Orthorhombic Na2ZnCuF6 from first principles

This crystal was built from NaZnF3 (Cmcm) by making a 2 + 2 superlattice of Zn and Fe (001) planes, then replacing Fe by Cu.

We optimised the atoms and lattice with plane-wave PBEsol in VASP, keeping the symmetry. We then ran r2SCAN (VASP) on the result. For comparison we relaxed it with the machine-learned potential SevenNet-0.

Computing times, on virtual CPUs of a shared Intel Xeon server
Method | k-points | One run
PBEsol (VASP) | 11×11×2 | not given
r2SCAN (VASP) | 11×11×2 | not given
HSE06 (VASP) | 6×6×1 | not given
SevenNet-0 | n/a | under 1 s on 1 CPU
PBEsol+DMFT (w2dynamics) | 12×12×2 | 22 min on 8 CPUs
One run is the wall time to compute the 20-atom cell from scratch, at fixed geometry with those k-points, plus any analysis of its bands, orbitals and charges, which differs between methods. DMFT's k-points and times are for primitive cells, which can have fewer atoms, and one run covers its bands and all the iterations of its loop.

A machine-learned potential finds that this structure, once disturbed, distorts and gains at least 10 meV per atom. The spins were started parallel, and another order may lie lower.

data_Na2ZnCuF6
_symmetry_space_group_name_H-M 'Amm2'
_symmetry_Int_Tables_number 38
_cell_length_a 14.846
_cell_length_b 3.062
_cell_length_c 9.988
_cell_angle_alpha 90
_cell_angle_beta 90
_cell_angle_gamma 90
loop_
_atom_site_label
_atom_site_fract_x
_atom_site_fract_y
_atom_site_fract_z
F1 0.5 0 0.933
F2 0 0 0.9211
F3 0.2506 0 0.0761
F4 0.3491 0 0.3718
F5 0.1559 0 0.368
F6 0.4031 0 0.6301
F7 0.0956 0 0.6286
Na1 0.5 0 0.2565
Na2 0 0 0.2523
Na3 0.2522 0 0.7449
Cu1 0.3752 0 0.0006
Zn1 0.1256 0 0.9984

Method | Band gap (eV) | Formation energy (eV/atom) | Spin moment per atom (μB) | Volume per atom (Å³)
PBEsol | 0.00 | −2.237 | 0.10 | 11.35
SevenNet-0 | n/a | n/a | n/a | 11.89
r2SCAN | 0.18 | n/a | 0.10 | n/a

It has no band gap in PBEsol, and the states at the Fermi level are mainly Cu d and F p. Dynamical mean-field theory (PBEsol+DMFT in w2dynamics; U = 9.4 eV and J = 0.98 eV on Cu d; a static U of 12 eV on F p) describes the paramagnet at 600 K. Such results depend on U and J, and a gap is typically 0.6 eV off. The paramagnet is an insulator, whose states are 8% Cu d just below the gap and 96% just above. It has a gap of about 5.6 eV and unscreened d moments of up to 1.0 μB.

At 0 K, SevenNet-0 finds it unstable, with imaginary vibration at the zone centre (down to 110i cm⁻¹).